ScHfFe4 (F-43m)

This crystal was derived from ScZrCo4 (F-43m; itself made from ScIr2 by substitution) by replacing Zr by Hf, then replacing Co by Fe.

We optimised the atoms and lattice with plane-wave PBEsol in GPAW, keeping the symmetry. For comparison we relaxed it with the machine-learned potential PET-OMat-S.

Computing times, on virtual CPUs of a shared server
Method | k-points | One run
PBEsol (GPAW) | 9×9×9 | 3.6 min on 2 CPUs
PET-OMat-S | n/a | under 1 s on 1 CPU
One run is the wall time to compute the 6-atom cell from scratch, at fixed geometry with those k-points, plus any analysis of its bands, orbitals and charges, which differs between methods.

The density of states is a broadened average over interpolated bands, and can be 20% or more from the value at the Fermi level itself. Bulk ScHfFe4 was computed with parallel spins. At its relaxed geometry under PBEsol, one antiparallel start ends about 130 meV per magnetic atom higher, and no other order was tried.

The crystal is cubic (F-43m). Its primitive cell in POSCAR format:
ScHfFe4
1.0
-3.4413 0 -3.4413
0 -3.4413 -3.4413
-3.4413 -3.4413 0
Sc Fe Hf
1 4 1
Direct
0.25 0.25 0.25
0.625 0.125 0.625
0.625 0.625 0.625
0.625 0.625 0.125
0.125 0.625 0.625
0 0 0

Formation energy (eV/atom): PBEsol gives −0.346, PET-OMat-S gives −0.296
Spin moment per atom (μB): PBEsol gives 0.97
Volume per atom (Å³): PBEsol gives 13.59, PET-OMat-S gives 14.07
Bulk modulus (GPa): PET-OMat-S gives 111
Density of states at E_F (states/eV per atom): PBEsol gives 0.77

It has no band gap in PBEsol, and the states at the Fermi level are mainly Fe d.

At 0 K, PET-OMat-S finds no imaginary vibration in a supercell of 48 atoms.